Relaxed structures: Al2NP

In Al2NP, one N atom in 9 was replaced by C, O or S. All runs used one cell of 36 atoms, in which the atoms and the lattice relaxed.

C substituting for N in Al2NP (P3m1), 1 in 9, relaxed in PBEsol (VASP):
{"group": "R3m", "cell": {"a": 10.291, "c": 17.569}, "sites": [["Al", "3a", 0, 0, 0.316], ["Al", "3a", 0, 0, 0.6511], ["Al", "3a", 0, 0, 0.983], ["Al", "9b", 0.1102, 0.5551, 0.5145], ["Al", "9b", 0.1103, 0.5552, 0.1812], ["Al", "9b", 0.1106, 0.2211, 0.1795], ["Al", "18c", 0.001, 0.3358, 0.9825], ["C", "3a", 0, 0, 0.2057], ["N", "3a", 0, 0, 0.5429], ["N", "3a", 0, 0, 0.8748], ["N", "18c", 0.0011, 0.3361, 0.2081], ["P", "9b", 0.1092, 0.5546, 0.7099], ["P", "9b", 0.1096, 0.5548, 0.3787], ["P", "9b", 0.1107, 0.2214, 0.3803]]}

O substituting for N in Al2NP (P3m1), 1 in 9, spin-polarized, relaxed in PBEsol (VASP):
36
Lattice="0 6.1466 5.7003 -5.195 3.0835 -5.711 -5.195 -3.0835 5.711" pbc="T T T"
O -5.205 3.734 -2.114
Al -5.205 3.133 -0.382
P -5.205 1.089 0.628
P -8.64 1.072 0.721
P -1.77 1.072 0.721
P -6.915 4.111 0.725
P -3.496 4.111 0.725
P -5.205 7.225 0.81
Al -5.205 1.017 3.044
Al -8.629 1.189 3.085
Al -1.781 1.189 3.085
Al -6.954 4.017 3.095
Al -3.457 4.017 3.095
Al -5.205 6.67 3.1
N -6.955 0.034 3.529
N -3.455 0.034 3.529
N -5.205 3.027 3.558
N -8.644 3.113 3.583
N -1.766 3.113 3.583
N -6.969 5.959 3.571
N -3.441 5.959 3.571
Al -6.946 0.02 5.419
Al -3.464 0.02 5.419
Al -5.205 3.021 5.46
Al -8.674 3.084 5.487
Al -1.736 3.084 5.487
Al -6.939 6.079 5.466
Al -3.471 6.079 5.466
P -5.205 1.002 6.48
P -6.919 4.08 6.502
P -3.492 4.08 6.502
Al -5.205 1.039 8.839
Al -6.938 4.047 8.843
Al -3.472 4.047 8.843
N -5.205 3.046 9.317
Al -5.205 3.082 11.211

S substituting for N in Al2NP (P3m1), 1 in 9, relaxed in PBEsol (VASP):
{"group": "R3m", "cell": {"a": 10.585, "c": 17.343}, "sites": [["Al", "3a", 0, 0, 0.3349], ["Al", "3a", 0, 0, 0.6531], ["Al", "3a", 0, 0, 0.9857], ["Al", "9b", 0.0673, 0.5336, 0.8404], ["Al", "9b", 0.1096, 0.2193, 0.8488], ["Al", "9b", 0.1099, 0.2198, 0.5159], ["Al", "18c", 0.0039, 0.3362, 0.3171], ["N", "3a", 0, 0, 0.5427], ["N", "3a", 0, 0, 0.876], ["N", "18c", 0.0026, 0.3264, 0.5412], ["P", "9b", 0.1043, 0.5522, 0.0462], ["P", "9b", 0.1071, 0.5536, 0.7055], ["P", "9b", 0.1107, 0.5554, 0.3783], ["S", "3a", 0, 0, 0.2025]]}
